Relaxed structures: ZrNI

Sheets with different numbers of (0001) layers were taken from layered ZrNI, stacked as in the bulk. Indices refer to the conventional cell of the ordered crystal (R-3m). Each sheet stands free in vacuum, and its atoms and in-plane lattice relaxed.

ZrNI (R-3m), relaxed in PBE+D3(BJ) (VASP):
{"group": "R-3m", "cell": {"a": 3.707, "c": 31.212}, "sites": [["I", "6c", 0, 0, 0.3887], ["N", "6c", 0, 0, 0.1386], ["Zr", "6c", 0, 0, 0.2075]]}

ZrNI (R-3m), relaxed in r2SCAN+rVV10 (VASP):
{"group": "R-3m", "cell": {"a": 3.727, "c": 31.581}, "sites": [["I", "6c", 0, 0, 0.3899], ["N", "6c", 0, 0, 0.1391], ["Zr", "6c", 0, 0, 0.207]]}

ZrNI (R-3m), relaxed in optB88-vdW (CP2K):
{"group": "R-3m", "cell": {"a": 3.756, "c": 31.938}, "sites": [["I", "6c", 0, 0, 0.3903], ["N", "6c", 0, 0, 0.1392], ["Zr", "6c", 0, 0, 0.2067]]}

A sheet of ZrNI (R-3m), 1 layer, relaxed in PBE+D3(BJ) (VASP):
6
Lattice="3.7091 0 0 -1.8545 3.2122 0 0 0 19.9486" pbc="T T F"
I 0 2.141 6.494
Zr 1.855 1.071 8.699
N 0 0 9.098
N 1.855 1.071 10.85
Zr 0 0 11.249
I 0 2.141 13.455

A sheet of ZrNI (R-3m), 1 layer, relaxed in optB88-vdW (CP2K):
6
Lattice="3.7545 0 0 -1.8773 3.2515 0 0 0 19.9486" pbc="T T F"
I 0 2.168 6.471
Zr 1.877 1.084 8.694
N 0 0 9.097
N 1.877 1.084 10.852
Zr 0 0 11.255
I 0 2.168 13.478

A sheet of ZrNI (R-3m), 2 layers, relaxed in PBE+D3(BJ) (VASP):
12
Lattice="3.7079 0 0 -1.8539 3.2111 0 0 0 30.353" pbc="T T F"
I 0 2.141 6.485
Zr 1.854 1.07 8.691
N 0 0 9.09
N 1.854 1.07 10.841
Zr 0 0 11.24
I 0 2.141 13.441
I 0 0 16.912
Zr 0 2.141 19.113
N 1.854 1.07 19.512
N 0 2.141 21.263
Zr 1.854 1.07 21.662
I 0 0 23.868

A sheet of ZrNI (R-3m), 2 layers, relaxed in r2SCAN+rVV10 (VASP):
12
Lattice="3.7268 0 0 -1.8634 3.2275 0 0 0 30.353" pbc="T T F"
I 0 2.152 6.415
Zr 1.863 1.076 8.62
N 0 0 9.026
N 1.863 1.076 10.764
Zr 0 0 11.169
I 0 2.152 13.376
I 0 0 16.977
Zr 0 2.152 19.184
N 1.863 1.076 19.589
N 0 2.152 21.327
Zr 1.863 1.076 21.733
I 0 0 23.938

A sheet of ZrNI (R-3m), 2 layers, relaxed in optB88-vdW (CP2K):
12
Lattice="3.7561 0 0 -1.878 3.2528 0 0 0 30.353" pbc="T T F"
I 0 2.169 6.382
Zr 1.878 1.084 8.604
N 0 0 9.008
N 1.878 1.084 10.76
Zr 0 0 11.163
I 0 2.169 13.382
I 0 0 16.971
Zr 0 2.169 19.19
N 1.878 1.084 19.593
N 0 2.169 21.345
Zr 1.878 1.084 21.749
I 0 0 23.971
